Relaxed structures: Cr3Pt5

In Cr3Pt5, a fraction x of the Pt atoms was replaced by Au. Every composition used one cell of 8 atoms with 5 of these sites, and the atoms and the lattice relaxed.

Cr3Pt5 (Cmmm), spin-polarized, relaxed in r2SCAN:
{"group": "Cmmm", "cell": {"a": 7.495, "b": 7.938, "c": 3.986}, "sites": [["Cr", "2a", 0, 0, 0], ["Cr", "4j", 0, 0.269, 0.5], ["Pt", "2b", 0, 0.5, 0], ["Pt", "4e", 0.25, 0.25, 0], ["Pt", "4h", 0.2291, 0, 0.5]]}

Cr3Pt5 (Cmmm), spin-polarized, relaxed in PBEsol (doubtful):
{"group": "Cmmm", "cell": {"a": 7.65, "b": 7.681, "c": 3.818}, "sites": [["Cr", "2a", 0, 0, 0], ["Cr", "4h", 0.2497, 0, 0.5], ["Pt", "2b", 0, 0.5, 0], ["Pt", "4e", 0.25, 0.25, 0], ["Pt", "4j", 0, 0.2383, 0.5]]}

Cr3Pt5 (Cmmm), spin-polarized, relaxed in r2SCAN+rVV10:
{"group": "Cmmm", "cell": {"a": 7.468, "b": 7.905, "c": 3.969}, "sites": [["Cr", "2a", 0, 0, 0], ["Cr", "4j", 0, 0.2686, 0.5], ["Pt", "2b", 0, 0.5, 0], ["Pt", "4e", 0.25, 0.25, 0], ["Pt", "4h", 0.2294, 0, 0.5]]}

Cr3Pt5 (Cmmm), spin-polarized, relaxed in HSE06:
{"group": "Cmmm", "cell": {"a": 7.538, "b": 7.953, "c": 4.011}, "sites": [["Cr", "2a", 0, 0, 0], ["Cr", "4j", 0, 0.2673, 0.5], ["Pt", "2b", 0, 0.5, 0], ["Pt", "4e", 0.25, 0.25, 0], ["Pt", "4h", 0.2317, 0, 0.5]]}

Cr3Pt3Au2 (Cmmm), spin-polarized, not the ground state, relaxed in PBEsol:
{"group": "Cmmm", "cell": {"a": 7.681, "b": 7.854, "c": 3.967}, "sites": [["Au", "4e", 0.25, 0.25, 0], ["Cr", "2a", 0, 0, 0], ["Cr", "4j", 0, 0.2684, 0.5], ["Pt", "2b", 0, 0.5, 0], ["Pt", "4h", 0.2258, 0, 0.5]]}

Cr3Pt3Au2 (Cmmm), spin-polarized, not the ground state, relaxed in HSE06:
{"group": "Cmmm", "cell": {"a": 7.644, "b": 8.027, "c": 4.129}, "sites": [["Au", "4e", 0.25, 0.25, 0], ["Cr", "2a", 0, 0, 0], ["Cr", "4j", 0, 0.2692, 0.5], ["Pt", "2b", 0, 0.5, 0], ["Pt", "4h", 0.2318, 0, 0.5]]}

Cr3Pt2Au3 (Cmmm), spin-polarized, not the ground state, relaxed in PBEsol (doubtful: it relaxed to a cell whose proportions differ from the given one's by over 8%):
{"group": "Cmmm", "cell": {"a": 7.606, "b": 8.066, "c": 4.017}, "sites": [["Au", "2b", 0, 0.5, 0], ["Au", "4h", 0.2314, 0, 0.5], ["Cr", "2a", 0, 0, 0], ["Cr", "4j", 0, 0.2616, 0.5], ["Pt", "4e", 0.25, 0.25, 0]]}

Cr3Pt2Au3 (Cmmm), spin-polarized, not the ground state, relaxed in r2SCAN+rVV10:
{"group": "Cmmm", "cell": {"a": 7.587, "b": 8.17, "c": 4.084}, "sites": [["Au", "2b", 0, 0.5, 0], ["Au", "4h", 0.2325, 0, 0.5], ["Cr", "2a", 0, 0, 0], ["Cr", "4j", 0, 0.2632, 0.5], ["Pt", "4e", 0.25, 0.25, 0]]}

Cr3Pt2Au3 (Cmmm), spin-polarized, not the ground state, relaxed in HSE06:
{"group": "Cmmm", "cell": {"a": 7.694, "b": 8.232, "c": 4.106}, "sites": [["Au", "2b", 0, 0.5, 0], ["Au", "4h", 0.2373, 0, 0.5], ["Cr", "2a", 0, 0, 0], ["Cr", "4j", 0, 0.2617, 0.5], ["Pt", "4e", 0.25, 0.25, 0]]}

Cr3PtAu4 (Cmmm), spin-polarized, not the ground state, relaxed in PBEsol (doubtful: it relaxed to a cell whose proportions differ from the given one's by over 8%):
{"group": "Cmmm", "cell": {"a": 7.406, "b": 8.188, "c": 4.207}, "sites": [["Au", "4e", 0.25, 0.25, 0], ["Au", "4h", 0.222, 0, 0.5], ["Cr", "2a", 0, 0, 0], ["Cr", "4j", 0, 0.2769, 0.5], ["Pt", "2b", 0, 0.5, 0]]}

Cr3PtAu4 (Cmmm), spin-polarized, not the ground state, relaxed in HSE06:
{"group": "Cmmm", "cell": {"a": 7.331, "b": 8.521, "c": 4.324}, "sites": [["Au", "4e", 0.25, 0.25, 0], ["Au", "4h", 0.2303, 0, 0.5], ["Cr", "2a", 0, 0, 0], ["Cr", "4j", 0, 0.2715, 0.5], ["Pt", "2b", 0, 0.5, 0]]}

Cr3Au5 (Cmmm), spin-polarized, not the ground state, relaxed in r2SCAN+rVV10:
{"group": "Cmmm", "cell": {"a": 7.372, "b": 8.448, "c": 4.306}, "sites": [["Au", "2b", 0, 0.5, 0], ["Au", "4e", 0.25, 0.25, 0], ["Au", "4h", 0.2223, 0, 0.5], ["Cr", "2a", 0, 0, 0], ["Cr", "4j", 0, 0.2703, 0.5]]}
